Crystal record: TiNbSi2 (Pmm2)

This crystal was modelled from TiTaSi2 (Pmm2; itself made from TiSi by substitution) by replacing Ta by Nb.

How was it computed?
Structure relaxed by PBEsol in the program VASP. Also run on that structure: rSCAN (VASP). Relaxed separately: the machine-learned potential PET-OMat-S.

Computing times, on virtual CPUs of a shared server
Method | k-points | One run
PBEsol (VASP) | 11×11×9 | 2 min on 1 CPU
rSCAN (VASP) | 11×11×9 | 7.1 min on 1 CPU
PET-OMat-S | n/a | under 1 s on 1 CPU
One run is the wall time to compute the 4-atom cell from scratch, at fixed geometry with those k-points, plus any analysis of its bands, orbitals and charges, which differs between methods.

A machine-learned potential finds that this structure, once disturbed, distorts and gains at least 28 meV per atom. The density of states is a broadened average over interpolated bands, and can be 20% or more from the value at the Fermi level itself. The Fermi velocity is from interpolated bands, which at times puts it 10 to 20% too low.

Where are the atoms?
The crystal is orthorhombic (Pmm2). Its primitive cell in fractional coordinates:
a, b, c = 3.518, 3.77, 4.485 Å; α, β, γ = 90°, 90°, 90°
Si 0 0.5 0.4122
Si 0.5 0.5 0.9477
Ti 0 0 0.965
Nb 0.5 0 0.4721

What is known of its stability?
At 0 K, PET-OMat-S finds it unstable, with imaginary vibration in a supercell of 32 atoms (down to 75i cm⁻¹).

What does the calculation predict?
Property | Method and value
Formation energy (eV/atom) | PBEsol gives −0.524, PET-OMat-S gives −0.444
Volume per atom (Å³) | PBEsol gives 14.87, PET-OMat-S gives 15.47
Bulk modulus (GPa) | PET-OMat-S gives 144
Density of states at E_F (states/eV per atom) | PBEsol gives 0.59, rSCAN gives 0.54
Mean Fermi velocity (10⁵ m/s) | PBEsol gives 4.5, rSCAN gives 4.9

It has no band gap in PBEsol, and the states at the Fermi level are mainly Ti d and Nb d.